Relaxed structures: Ga2AlAs2Sb

In Ga2AlAs2Sb, every As atom was replaced by N or P. Each began in the structure of Ga2AlAs2Sb, and the atoms and the lattice relaxed within its symmetry.

Ga2AlP2Sb (I-4m2), held on the lattice of Ga2AlAs2Sb, relaxed in PBE (VASP):
{"group": "I-4m2", "cell": {"a": 4.183, "c": 17.617}, "sites": [["Al", "2b", 0, 0, 0.5], ["Ga", "4e", 0, 0, 0.1544], ["P", "4f", 0, 0.5, 0.0759], ["Sb", "2d", 0, 0.5, 0.75]]}
